Relaxed structures: LaAg2AlIn

In LaAg2AlIn, a fraction x of the Al atoms was replaced by Cd. Every composition used one cell of 10 atoms with 2 of these sites, and the atoms and the lattice relaxed.

LaAg2AlIn (P4/mmm), relaxed in r2SCAN (VASP):
{"group": "P4/mmm", "cell": {"a": 4.613, "c": 10.852}, "sites": [["Ag", "4i", 0, 0.5, 0.2344], ["Al", "2h", 0.5, 0.5, 0.119], ["In", "2g", 0, 0, 0.373], ["La", "1a", 0, 0, 0], ["La", "1d", 0.5, 0.5, 0.5]]}

LaAg2AlIn (P4/mmm), relaxed in PBEsol (GPAW):
{"group": "P4/mmm", "cell": {"a": 4.563, "c": 10.73}, "sites": [["Ag", "4i", 0, 0.5, 0.2356], ["Al", "2h", 0.5, 0.5, 0.1196], ["In", "2g", 0, 0, 0.3735], ["La", "1a", 0, 0, 0], ["La", "1d", 0.5, 0.5, 0.5]]}

LaAg2AlIn (P4/mmm), relaxed in vdW-DF3-opt1 (Quantum ESPRESSO):
{"group": "P4/mmm", "cell": {"a": 4.583, "c": 10.733}, "sites": [["Ag", "4i", 0, 0.5, 0.2345], ["Al", "2h", 0.5, 0.5, 0.119], ["In", "2g", 0, 0, 0.3732], ["La", "1a", 0, 0, 0], ["La", "1d", 0.5, 0.5, 0.5]]}

La2Ag4AlCdIn2 (P4mm), unstable to distortion according to a learned potential, relaxed in PBEsol (GPAW):
{"group": "P4mm", "cell": {"a": 4.6, "c": 10.835}, "sites": [["Ag", "2c", 0, 0.5, 0.2375], ["Ag", "2c", 0, 0.5, 0.7539], ["Al", "1b", 0.5, 0.5, 0.1302], ["Cd", "1b", 0.5, 0.5, 0.8905], ["In", "1a", 0, 0, 0.3722], ["In", "1a", 0, 0, 0.6225], ["La", "1a", 0, 0, 0.0051], ["La", "1b", 0.5, 0.5, 0.4965]]}

La2Ag4AlCdIn2 (P4mm), unstable to distortion according to a learned potential, relaxed in vdW-DF3-opt1 (Quantum ESPRESSO):
{"group": "P4mm", "cell": {"a": 4.61, "c": 10.895}, "sites": [["Ag", "2c", 0, 0.5, 0.2367], ["Ag", "2c", 0, 0.5, 0.754], ["Al", "1b", 0.5, 0.5, 0.1307], ["Cd", "1b", 0.5, 0.5, 0.8924], ["In", "1a", 0, 0, 0.3722], ["In", "1a", 0, 0, 0.6219], ["La", "1a", 0, 0, 0.0057], ["La", "1b", 0.5, 0.5, 0.4957]]}

LaAg2CdIn (P4/mmm), unstable to distortion according to a learned potential, relaxed in PBEsol (GPAW):
{"group": "P4/mmm", "cell": {"a": 4.691, "c": 10.737}, "sites": [["Ag", "4i", 0, 0.5, 0.2494], ["Cd", "2h", 0.5, 0.5, 0.1236], ["In", "2g", 0, 0, 0.3745], ["La", "1a", 0, 0, 0], ["La", "1d", 0.5, 0.5, 0.5]]}

LaAg2CdIn (P4/mmm), unstable to distortion according to a learned potential, relaxed in vdW-DF3-opt1 (Quantum ESPRESSO):
{"group": "P4/mmm", "cell": {"a": 4.709, "c": 10.773}, "sites": [["Ag", "4i", 0, 0.5, 0.2499], ["Cd", "2h", 0.5, 0.5, 0.1234], ["In", "2g", 0, 0, 0.3747], ["La", "1a", 0, 0, 0], ["La", "1d", 0.5, 0.5, 0.5]]}
